Relaxed structures: Mo3AlGa2Sb3

Biaxial strain was applied to Mo3AlGa2Sb3 in the (100) plane. Positive strain is tensile. Indices refer to the conventional cell of the ordered crystal (Fmm2). On the tetragonal axes of the simpler crystal in which Ga and Al aren't told apart, (100) is of the type {110}. The atoms and the rest of the lattice relaxed, so that the only stress is the imposed one.

Mo3AlGa2Sb3 (Fmm2), relaxed in r2SCAN+SOC:
{"group": "Fmm2", "cell": {"a": 4.891, "b": 14.677, "c": 8.602}, "sites": [["Al", "4a", 0, 0, 0.6758], ["Ga", "8c", 0, 0.1666, 0.1765], ["Mo", "4a", 0, 0, 0.3343], ["Mo", "8c", 0, 0.1666, 0.8329], ["Sb", "4a", 0, 0, 0.996], ["Sb", "8c", 0, 0.1662, 0.4974]]}

Mo3AlGa2Sb3 (Fmm2), relaxed in HISS:
{"group": "Fmm2", "cell": {"a": 4.846, "b": 14.542, "c": 8.514}, "sites": [["Al", "4a", 0, 0, 0.676], ["Ga", "8c", 0, 0.1666, 0.1763], ["Mo", "4a", 0, 0, 0.3349], ["Mo", "8c", 0, 0.1666, 0.8339], ["Sb", "4a", 0, 0, 0.9953], ["Sb", "8c", 0, 0.1663, 0.4966]]}

Mo3AlGa2Sb3 (Fmm2), -0.8% biaxial strain in the (100) plane, relaxed in r2SCAN:
{"group": "Fmm2", "cell": {"a": 4.906, "b": 14.559, "c": 8.533}, "sites": [["Al", "4a", 0, 0, 0.6754], ["Ga", "8c", 0, 0.1666, 0.176], ["Mo", "4a", 0, 0, 0.3342], ["Mo", "8c", 0, 0.1666, 0.833], ["Sb", "4a", 0, 0, 0.9965], ["Sb", "8c", 0, 0.1663, 0.4978]]}

Mo3AlGa2Sb3 (Fmm2), -0.8% biaxial strain in the (100) plane, relaxed in PBEsol:
{"group": "Fmm2", "cell": {"a": 4.872, "b": 14.458, "c": 8.524}, "sites": [["Al", "4a", 0, 0, 0.9914], ["Ga", "8c", 0, 0.1665, 0.4904], ["Mo", "4a", 0, 0, 0.3326], ["Mo", "8c", 0, 0.1667, 0.8341], ["Sb", "4a", 0, 0, 0.67], ["Sb", "8c", 0, 0.1665, 0.1686]]}

Mo3AlGa2Sb3 (Fmm2), -0.8% biaxial strain in the (100) plane, relaxed in r2SCAN+SOC:
{"group": "Fmm2", "cell": {"a": 4.906, "b": 14.559, "c": 8.533}, "sites": [["Al", "4a", 0, 0, 0.6753], ["Ga", "8c", 0, 0.1666, 0.176], ["Mo", "4a", 0, 0, 0.3342], ["Mo", "8c", 0, 0.1666, 0.8331], ["Sb", "4a", 0, 0, 0.9965], ["Sb", "8c", 0, 0.1663, 0.4978]]}

Mo3AlGa2Sb3 (Fmm2), -0.8% biaxial strain in the (100) plane, relaxed in HSE06:
{"group": "Fmm2", "cell": {"a": 4.881, "b": 14.486, "c": 8.5}, "sites": [["Al", "4a", 0, 0, 0.9911], ["Ga", "8c", 0, 0.1666, 0.4908], ["Mo", "4a", 0, 0, 0.3319], ["Mo", "8c", 0, 0.1666, 0.8329], ["Sb", "4a", 0, 0, 0.6708], ["Sb", "8c", 0, 0.1663, 0.1695]]}

Mo3AlGa2Sb3 (Fmm2), -0.8% biaxial strain in the (100) plane, relaxed in HISS:
{"group": "Fmm2", "cell": {"a": 4.86, "b": 14.426, "c": 8.445}, "sites": [["Al", "4a", 0, 0, 0.3244], ["Ga", "8c", 0, 0.1666, 0.8242], ["Mo", "4a", 0, 0, 0.6652], ["Mo", "8c", 0, 0.1666, 0.166], ["Sb", "4a", 0, 0, 0.0042], ["Sb", "8c", 0, 0.1663, 0.503]]}

Mo3AlGa2Sb3 (Fmm2), -1.6% biaxial strain in the (100) plane, relaxed in r2SCAN:
{"group": "Fmm2", "cell": {"a": 4.921, "b": 14.442, "c": 8.464}, "sites": [["Al", "4a", 0, 0, 0.3251], ["Ga", "8c", 0, 0.1666, 0.8246], ["Mo", "4a", 0, 0, 0.6659], ["Mo", "8c", 0, 0.1667, 0.1668], ["Sb", "4a", 0, 0, 0.003], ["Sb", "8c", 0, 0.1663, 0.5018]]}

Mo3AlGa2Sb3 (Fmm2), -1.6% biaxial strain in the (100) plane, relaxed in PBEsol:
{"group": "Fmm2", "cell": {"a": 4.888, "b": 14.341, "c": 8.455}, "sites": [["Al", "4a", 0, 0, 0.0082], ["Ga", "8c", 0, 0.1665, 0.5091], ["Mo", "4a", 0, 0, 0.6673], ["Mo", "8c", 0, 0.1667, 0.1661], ["Sb", "4a", 0, 0, 0.3305], ["Sb", "8c", 0, 0.1665, 0.8318]]}

Mo3AlGa2Sb3 (Fmm2), -1.6% biaxial strain in the (100) plane, relaxed in r2SCAN+SOC:
{"group": "Fmm2", "cell": {"a": 4.921, "b": 14.442, "c": 8.465}, "sites": [["Al", "4a", 0, 0, 0.9918], ["Ga", "8c", 0, 0.1666, 0.4913], ["Mo", "4a", 0, 0, 0.3325], ["Mo", "8c", 0, 0.1667, 0.8334], ["Sb", "4a", 0, 0, 0.6697], ["Sb", "8c", 0, 0.1663, 0.1684]]}

Mo3AlGa2Sb3 (Fmm2), -1.6% biaxial strain in the (100) plane, relaxed in HSE06:
{"group": "Fmm2", "cell": {"a": 4.896, "b": 14.369, "c": 8.432}, "sites": [["Al", "4a", 0, 0, 0.3248], ["Ga", "8c", 0, 0.1666, 0.8246], ["Mo", "4a", 0, 0, 0.6653], ["Mo", "8c", 0, 0.1666, 0.1662], ["Sb", "4a", 0, 0, 0.0036], ["Sb", "8c", 0, 0.1663, 0.5024]]}

Mo3AlGa2Sb3 (Fmm2), -1.6% biaxial strain in the (100) plane, relaxed in HISS:
{"group": "Fmm2", "cell": {"a": 4.875, "b": 14.31, "c": 8.377}, "sites": [["Al", "4a", 0, 0, 0.0085], ["Ga", "8c", 0, 0.1666, 0.5086], ["Mo", "4a", 0, 0, 0.668], ["Mo", "8c", 0, 0.1667, 0.1674], ["Sb", "4a", 0, 0, 0.3296], ["Sb", "8c", 0, 0.1663, 0.8308]]}

Mo3AlGa2Sb3 (Fmm2), -2.4% biaxial strain in the (100) plane, relaxed in r2SCAN:
{"group": "Fmm2", "cell": {"a": 4.937, "b": 14.324, "c": 8.396}, "sites": [["Al", "4a", 0, 0, 0.9921], ["Ga", "8c", 0, 0.1666, 0.4918], ["Mo", "4a", 0, 0, 0.3326], ["Mo", "8c", 0, 0.1667, 0.8333], ["Sb", "4a", 0, 0, 0.6692], ["Sb", "8c", 0, 0.1663, 0.168]]}

Mo3AlGa2Sb3 (Fmm2), -2.4% biaxial strain in the (100) plane, relaxed in PBEsol:
{"group": "Fmm2", "cell": {"a": 4.904, "b": 14.225, "c": 8.386}, "sites": [["Al", "4a", 0, 0, 0.0078], ["Ga", "8c", 0, 0.1665, 0.5085], ["Mo", "4a", 0, 0, 0.6672], ["Mo", "8c", 0, 0.1668, 0.1662], ["Sb", "4a", 0, 0, 0.3309], ["Sb", "8c", 0, 0.1665, 0.8322]]}

Mo3AlGa2Sb3 (Fmm2), -2.4% biaxial strain in the (100) plane, relaxed in r2SCAN+SOC:
{"group": "Fmm2", "cell": {"a": 4.937, "b": 14.324, "c": 8.396}, "sites": [["Al", "4a", 0, 0, 0.3255], ["Ga", "8c", 0, 0.1666, 0.8251], ["Mo", "4a", 0, 0, 0.6659], ["Mo", "8c", 0, 0.1667, 0.1666], ["Sb", "4a", 0, 0, 0.0025], ["Sb", "8c", 0, 0.1663, 0.5014]]}

Mo3AlGa2Sb3 (Fmm2), -2.4% biaxial strain in the (100) plane, relaxed in HSE06:
{"group": "Fmm2", "cell": {"a": 4.912, "b": 14.252, "c": 8.363}, "sites": [["Al", "4a", 0, 0, 0.3252], ["Ga", "8c", 0, 0.1666, 0.8251], ["Mo", "4a", 0, 0, 0.6654], ["Mo", "8c", 0, 0.1666, 0.1661], ["Sb", "4a", 0, 0, 0.0031], ["Sb", "8c", 0, 0.1663, 0.502]]}

Mo3AlGa2Sb3 (Fmm2), -2.4% biaxial strain in the (100) plane, relaxed in HISS:
{"group": "Fmm2", "cell": {"a": 4.89, "b": 14.194, "c": 8.309}, "sites": [["Al", "4a", 0, 0, 0.0081], ["Ga", "8c", 0, 0.1666, 0.5082], ["Mo", "4a", 0, 0, 0.6679], ["Mo", "8c", 0, 0.1667, 0.1674], ["Sb", "4a", 0, 0, 0.3301], ["Sb", "8c", 0, 0.1663, 0.8312]]}

Mo3AlGa2Sb3 (Fmm2), -2.4% biaxial strain in the (100) plane, other dimensions held, relaxed in r2SCAN:
{"group": "Fmm2", "cell": {"a": 4.891, "b": 14.324, "c": 8.396}, "sites": [["Al", "4a", 0, 0, 0.3253], ["Ga", "8c", 0, 0.1665, 0.8249], ["Mo", "4a", 0, 0, 0.6661], ["Mo", "8c", 0, 0.1667, 0.1669], ["Sb", "4a", 0, 0, 0.0025], ["Sb", "8c", 0, 0.1663, 0.5013]]}

Mo3AlGa2Sb3 (Fmm2), -2.4% biaxial strain in the (100) plane, other dimensions held, relaxed in PBEsol:
{"group": "Fmm2", "cell": {"a": 4.857, "b": 14.225, "c": 8.386}, "sites": [["Al", "4a", 0, 0, 0.3254], ["Ga", "8c", 0, 0.1665, 0.8246], ["Mo", "4a", 0, 0, 0.6663], ["Mo", "8c", 0, 0.1668, 0.1674], ["Sb", "4a", 0, 0, 0.0024], ["Sb", "8c", 0, 0.1665, 0.5011]]}

Mo3AlGa2Sb3 (Fmm2), -2.4% biaxial strain in the (100) plane, other dimensions held, relaxed in r2SCAN+SOC:
{"group": "Fmm2", "cell": {"a": 4.891, "b": 14.324, "c": 8.396}, "sites": [["Al", "4a", 0, 0, 0.3253], ["Ga", "8c", 0, 0.1666, 0.8249], ["Mo", "4a", 0, 0, 0.6661], ["Mo", "8c", 0, 0.1667, 0.1669], ["Sb", "4a", 0, 0, 0.0026], ["Sb", "8c", 0, 0.1663, 0.5013]]}

Mo3AlGa2Sb3 (Fmm2), -2.4% biaxial strain in the (100) plane, other dimensions held, relaxed in HSE06:
{"group": "Fmm2", "cell": {"a": 4.866, "b": 14.252, "c": 8.363}, "sites": [["Al", "4a", 0, 0, 0.0083], ["Ga", "8c", 0, 0.1666, 0.5085], ["Mo", "4a", 0, 0, 0.6678], ["Mo", "8c", 0, 0.1666, 0.167], ["Sb", "4a", 0, 0, 0.3302], ["Sb", "8c", 0, 0.1663, 0.8314]]}

Mo3AlGa2Sb3 (Fmm2), -2.4% biaxial strain in the (100) plane, other dimensions held, relaxed in HISS:
{"group": "Fmm2", "cell": {"a": 4.846, "b": 14.194, "c": 8.309}, "sites": [["Al", "4a", 0, 0, 0.3251], ["Ga", "8c", 0, 0.1666, 0.825], ["Mo", "4a", 0, 0, 0.6656], ["Mo", "8c", 0, 0.1667, 0.1662], ["Sb", "4a", 0, 0, 0.0032], ["Sb", "8c", 0, 0.1663, 0.5021]]}
